Monoclinic NaLi3O4 from first principles

NaLi3O4 was built from LiO (P63/mmc) by replacing 25% of the Li by Na in an ordered pattern.

Method
We optimised the atoms and lattice with plane-wave PBEsol in VASP, keeping the symmetry. We then ran G0W0@r2SCAN (VASP) on the result. For comparison we relaxed it with the machine-learned potential SevenNet-l3i5.

Computing times, on virtual CPUs of a shared Intel Xeon server
Method | k-points | One run
PBEsol (VASP) | 9×9×9 | 3.6 min on 4 CPUs
HSE06 (VASP) | 5×5×5 | 39 min on 16 CPUs
G0W0@r2SCAN (VASP) | 4×4×4 | 17 min on 16 CPUs
evGW@r2SCAN (VASP) | 3×3×3 | 15 min on 16 CPUs
SevenNet-l3i5 | n/a | 1.1 s on 1 CPU
One run is the wall time to compute the 16-atom cell from scratch, at fixed geometry with those k-points, plus any analysis of its bands, orbitals and charges, which differs between methods.

The G0W0@r2SCAN gap is rough, as its basis and k-mesh aren't fully converged.

Structure
Monoclinic, C2/m (No. 12), with a = 16.159 Å, b = 3.118 Å, c = 6.485 Å, β = 111.8°
Li 4i (0.2361, 0, 0.318), 2d (0, 1/2, 1/2), 2a (0, 0, 0), 4i (0.6143, 0, 0.328)
Na 4i (0.8529, 0, 0.145)
O 4i (0.0721, 0, 0.454), 4i (0.5806, 0, 0.004), 4i (0.6817, 0, 0.130), 4i (0.1736, 0, 0.534)

Na has 6 O at 2.28 to 2.43 Å.

Properties
Property | Method and value
Band gap (eV) | PBEsol gives 1.98, G0W0@r2SCAN gives 5.63
Formation energy (eV/atom) | PBEsol gives −1.350, SevenNet-l3i5 gives −1.272
Volume per atom (Å³) | PBEsol gives 9.48, SevenNet-l3i5 gives 10.25
Bulk modulus (GPa) | SevenNet-l3i5 gives 47
Harmonic-mean electron mass (m_e) | PBEsol gives 0.998

In PBEsol the gap is nearly direct in this ordered cell; the valence edge is mainly O p; the conduction edge is mainly O p and O s. evGW@r2SCAN tends to overestimate gaps. The self-consistent evGW@r2SCAN in the program VASP gives a band gap of 7.04 eV.

Stability
At 0 K, SevenNet-l3i5 finds no imaginary vibration in a supercell of 32 atoms. Its PBEsol energy of mixing from LiO and NaO in the P63/mmc structure is +44 meV/atom.